Relaxed structures: RuPtNiAl3

Films of RuPtNiAl3 with (110) faces were cut to different thicknesses. Each has the bulk's composition, and bare surfaces. The in-plane lattice was held at the bulk's, and all atoms relaxed.

RuPtNiAl3 (P4mm), relaxed in r2SCAN:
{"group": "P4mm", "cell": {"a": 3.031, "c": 8.575}, "sites": [["Al", "1b", 0.5, 0.5, 0.1811], ["Al", "1b", 0.5, 0.5, 0.4976], ["Al", "1b", 0.5, 0.5, 0.8208], ["Ni", "1a", 0, 0, 0.3318], ["Pt", "1a", 0, 0, 0.008], ["Ru", "1a", 0, 0, 0.6606]]}

RuPtNiAl3 (P4mm), relaxed in PBEsol:
{"group": "P4mm", "cell": {"a": 3.027, "c": 8.554}, "sites": [["Al", "1b", 0.5, 0.5, 0.1811], ["Al", "1b", 0.5, 0.5, 0.4975], ["Al", "1b", 0.5, 0.5, 0.8211], ["Ni", "1a", 0, 0, 0.3318], ["Pt", "1a", 0, 0, 0.0078], ["Ru", "1a", 0, 0, 0.6607]]}

The (110) surface of RuPtNiAl3 (P4mm), 4.3 Å film, relaxed in r2SCAN:
12
Lattice="8.5752 0 0 0 4.2862 0 0 0 15.1409" pbc="T T F"
Al 1.487 0 6.527
Al 4.284 0 6.546
Al 7.101 0 6.494
Ru 2.9 2.143 6.501
Pt 8.502 2.143 6.499
Ni 5.739 2.143 6.631
Ni 5.739 0 8.51
Ru 2.9 0 8.64
Pt 8.502 0 8.642
Al 1.487 2.143 8.614
Al 4.284 2.143 8.595
Al 7.101 2.143 8.647

The (110) surface of RuPtNiAl3 (P4mm), 4.3 Å film, relaxed in PBEsol:
12
Lattice="8.5538 0 0 0 4.2811 0 0 0 15.1409" pbc="T T F"
Al 1.485 0 6.501
Al 4.271 0 6.525
Al 7.082 0 6.474
Ru 2.891 2.141 6.514
Pt 8.485 2.141 6.516
Ni 5.723 2.141 6.642
Ni 5.723 0 8.499
Ru 2.891 0 8.627
Pt 8.485 0 8.625
Al 1.485 2.141 8.639
Al 4.271 2.141 8.616
Al 7.082 2.141 8.667

The (110) surface of RuPtNiAl3 (P4mm), 6.4 Å film, relaxed in r2SCAN:
18
Lattice="8.5752 0 0 0 4.2862 0 0 0 17.2817" pbc="T T F"
Al 7.08 0 6.418
Al 1.48 0 6.456
Al 4.319 0 6.537
Ru 2.91 2.143 6.544
Pt 8.495 2.143 6.582
Ni 5.727 2.143 6.671
Ru 2.894 0 8.641
Ni 5.751 0 8.641
Pt 8.514 0 8.641
Al 1.523 2.143 8.641
Al 4.278 2.143 8.641
Al 7.059 2.143 8.641
Ni 5.727 2.143 10.611
Al 4.319 0 10.744
Ru 2.91 2.143 10.738
Pt 8.495 2.143 10.7
Al 1.48 0 10.826
Al 7.08 0 10.863

The (110) surface of RuPtNiAl3 (P4mm), 6.4 Å film, relaxed in PBEsol:
18
Lattice="8.5538 0 0 0 4.2811 0 0 0 17.2817" pbc="T T F"
Al 1.479 0 6.445
Al 7.063 0 6.416
Al 4.305 0 6.53
Ru 2.901 2.141 6.555
Pt 8.48 2.141 6.587
Ni 5.71 2.141 6.666
Ru 2.885 0 8.641
Ni 5.736 0 8.641
Pt 8.492 0 8.641
Al 1.514 2.141 8.641
Al 4.273 2.141 8.641
Al 7.039 2.141 8.641
Ni 5.71 2.141 10.616
Ru 2.901 2.141 10.726
Pt 8.48 2.141 10.694
Al 1.479 0 10.837
Al 4.305 0 10.752
Al 7.063 0 10.866

The (110) surface of RuPtNiAl3 (P4mm), 8.6 Å film, relaxed in r2SCAN:
24
Lattice="8.5752 0 0 0 4.2862 0 0 0 19.4226" pbc="T T F"
Al 1.488 0 6.459
Al 7.08 0 6.457
Ru 2.92 2.143 6.515
Al 4.323 0 6.551
Ni 5.723 2.143 6.626
Pt 8.495 2.143 6.568
Al 1.535 2.143 8.576
Al 4.281 2.143 8.612
Al 7.038 2.143 8.595
Ru 2.896 0 8.676
Ni 5.732 0 8.732
Pt 8.514 0 8.718
Ru 2.896 2.143 10.747
Ni 5.732 2.143 10.691
Pt 8.514 2.143 10.704
Al 1.535 0 10.847
Al 4.281 0 10.81
Al 7.038 0 10.827
Ni 5.723 0 12.797
Ru 2.92 0 12.908
Pt 8.495 0 12.855
Al 4.323 2.143 12.871
Al 1.488 2.143 12.963
Al 7.08 2.143 12.965

The (110) surface of RuPtNiAl3 (P4mm), 8.6 Å film, relaxed in PBEsol:
24
Lattice="8.5538 0 0 0 4.2811 0 0 0 19.4226" pbc="T T F"
Al 1.487 0 6.446
Al 7.062 0 6.449
Al 4.308 0 6.541
Ru 2.912 2.141 6.527
Ni 5.706 2.141 6.625
Pt 8.481 2.141 6.576
Al 1.528 2.141 8.585
Al 4.272 2.141 8.618
Al 7.02 2.141 8.6
Ru 2.888 0 8.678
Ni 5.717 0 8.729
Pt 8.494 0 8.715
Ru 2.888 2.141 10.745
Ni 5.717 2.141 10.693
Pt 8.494 2.141 10.708
Al 1.528 0 10.837
Al 4.272 0 10.804
Al 7.02 0 10.822
Ni 5.706 0 12.797
Pt 8.481 0 12.847
Ru 2.912 0 12.896
Al 4.308 2.141 12.881
Al 1.487 2.141 12.976
Al 7.062 2.141 12.974
